Computed properties of Ti2NbMoN4 (P3m1)

The starting structure is that of MoN (P6_3/mmc), with 1/2 of the Mo replaced by Ti and 1/4 of the Mo replaced by Nb in one ordered arrangement.

Method
VASP relaxed the cell in PBE, with PBE PAW potentials (N, Ti_sv, Nb_sv, Mo_sv), a 520 eV cutoff, Gaussian smearing of 0.1 eV. A copy was also relaxed with the machine-learned potential SevenNet-l3i5.

Computing times, on virtual CPUs of a shared server
Method | k-points | One run
PBE (VASP) | 15×15×4 | 2.2 min on 4 CPUs
TPSS (VASP) | 15×15×4 | 10 min on 2 CPUs
SevenNet-l3i5 | n/a | under 1 s on 1 CPU
One run is the wall time to compute the 8-atom cell from scratch, at fixed geometry with those k-points, plus any analysis of its bands, orbitals and charges, which differs between methods.

The density of states is a broadened average over interpolated bands, and can be 20% or more from the value at the Fermi level itself. The k-mesh alone can make changes of about 3% in the density of states, so its trend here is hardly resolved.

Structure
The crystal is trigonal (P3m1). Its primitive cell in extended XYZ format, in Å:
8
Lattice="2.5099 1.4491 0 -2.5099 1.4491 0 0 0 11.1821" pbc="T T T"
N -0.837 1.449 7.102
N 0.837 1.449 4.089
N 0.837 1.449 1.353
N -0.837 1.449 9.819
Ti 0 0 2.733
Ti 0 0 0.053
Nb 0 0 5.536
Mo 0 0 8.453

Properties
Property | Method and value
Formation energy (eV/atom) | PBE gives −1.092, SevenNet-l3i5 gives −1.106
Volume per atom (Å³) | PBE gives 10.17, SevenNet-l3i5 gives 10.51
Bulk modulus (GPa) | SevenNet-l3i5 gives 284
Density of states at E_F (states/eV per atom) | PBE gives 0.65

It has no band gap in PBE.

Stability
At 0 K, SevenNet-l3i5 finds no imaginary vibration in a supercell of 32 atoms.